Relaxed structures: InSe

In InSe, one In atom in 14 (site 1 of 2) was replaced by Be, Sr or Y. All runs used one cell of 28 atoms, in which the atoms and the lattice relaxed.

Be substituting for In (site 1 of 2) in InSe (R3m), 1 in 14, relaxed in rVV10:
{"group": "R3", "cell": {"a": 10.803, "c": 24.734}, "sites": [["Be", "3a", 0, 0, 0.3008], ["In", "3a", 0, 0, 0.1946], ["In", "9b", 0.0483, 0.8106, 0.8398], ["In", "9b", 0.0489, 0.8092, 0.9542], ["In", "9b", 0.1445, 0.4294, 0.1733], ["In", "9b", 0.1478, 0.4247, 0.2876], ["Se", "3a", 0, 0, 0.007], ["Se", "3a", 0, 0, 0.7873], ["Se", "9b", 0.0492, 0.8103, 0.454], ["Se", "9b", 0.0563, 0.8143, 0.6735], ["Se", "9b", 0.1516, 0.4408, 0.7943], ["Se", "9b", 0.162, 0.453, 0.9984]]}

Sr substituting for In (site 1 of 2) in InSe (R3m), 1 in 14, relaxed in rVV10:
{"group": "R3", "cell": {"a": 11.062, "c": 25.085}, "sites": [["In", "3a", 0, 0, 0.9453], ["In", "9b", 0.0411, 0.2309, 0.5253], ["In", "9b", 0.0466, 0.2416, 0.6374], ["In", "9b", 0.1403, 0.7028, 0.8608], ["In", "9b", 0.151, 0.7204, 0.9739], ["Se", "3a", 0, 0, 0.1428], ["Se", "3a", 0, 0, 0.36], ["Se", "9b", 0.0442, 0.2268, 0.0168], ["Se", "9b", 0.0583, 0.4509, 0.4781], ["Se", "9b", 0.1384, 0.7072, 0.1418], ["Se", "9b", 0.1424, 0.7127, 0.3542], ["Sr", "3a", 0, 0, 0.772]]}

Y substituting for In (site 1 of 2) in InSe (R3m), 1 in 14, relaxed in rVV10:
{"group": "R3", "cell": {"a": 10.993, "c": 24.905}, "sites": [["In", "3a", 0, 0, 0.9394], ["In", "9b", 0.0486, 0.2349, 0.5243], ["In", "9b", 0.049, 0.2483, 0.6377], ["In", "9b", 0.1372, 0.7025, 0.8613], ["In", "9b", 0.1502, 0.7236, 0.9756], ["Se", "3a", 0, 0, 0.1434], ["Se", "3a", 0, 0, 0.3603], ["Se", "9b", 0.0446, 0.2247, 0.0195], ["Se", "9b", 0.0567, 0.258, 0.8103], ["Se", "9b", 0.143, 0.7141, 0.1399], ["Se", "9b", 0.1483, 0.7125, 0.3555], ["Y", "3a", 0, 0, 0.7694]]}
